TaNb2W4Cr (R-3m)

This crystal was modelled from TaNb2W4Mo (R-3m; itself made from TaW3 by substitution) by replacing Mo by Cr.

Structure relaxed by r2SCAN in our DFT code. Relaxed separately: PBEsol (our DFT code), the machine-learned potential MACE-MPA-0 and GAM (VASP).

Computing times, on virtual CPUs of a shared AMD EPYC server
Method | k-points | One run
r2SCAN (our DFT code) | 10×10×10 | 1.8 min on 1 CPU
PBEsol (our DFT code) | 10×10×10 | 64 s on 1 CPU
GAM (VASP) | 10×10×10 | not given
r2SCAN (our DFT code, second run) | 10×10×10 | 64 s on 1 CPU
HSE12s (our DFT code) | 8×8×8 | 56 s on 8 CPUs
MACE-MPA-0 | n/a | under 1 s on 1 CPU
One run is the wall time to compute the 8-atom cell from scratch, at fixed geometry with those k-points, plus any analysis of its bands, orbitals and charges, which differs between methods.

The properties listed below are for a state with no moment on Cr. GAM is a nonseparable gradient functional of the Minnesota family, made for molecules, including those with transition metals. The density of states is a broadened average over interpolated bands, and can be 20% or more from the value at the Fermi level itself.

Property | r2SCAN | PBEsol | MACE-MPA-0 | GAM
Formation energy (eV/atom) | 0.039 | −0.001 | −0.009 | 0.059
Volume per atom (Å³) | 16.07 | 15.79 | 16.36 | 16.16
Bulk modulus (GPa) | 255 | 261 | 283 | n/a
Density of states at E_F (states/eV per atom) | 0.52 | 0.54 | n/a | 0.61
Shear modulus (GPa) | 99 | 104 | 103 | n/a
Debye temperature from elasticity (K) | 342 | 349 | 349 | n/a
Highest phonon at Γ (cm⁻¹) | n/a | 261 | 250 | n/a

It has no band gap in r2SCAN. It has none in HSE12s either.

At 0 K, PBEsol finds no imaginary vibration at the zone centre. In r2SCAN it is unstable against its elements.

data_TaNb2W4Cr
_symmetry_space_group_name_H-M 'R-3m'
_symmetry_Int_Tables_number 166
_cell_length_a 4.5
_cell_length_b 4.5
_cell_length_c 21.992
_cell_angle_alpha 90
_cell_angle_beta 90
_cell_angle_gamma 120
loop_
_atom_site_label
_atom_site_fract_x
_atom_site_fract_y
_atom_site_fract_z
Nb1 0 0 0.3784
Cr1 0 0 0.5
Ta1 0 0 0
W1 0 0 0.1278
W2 0 0 0.2474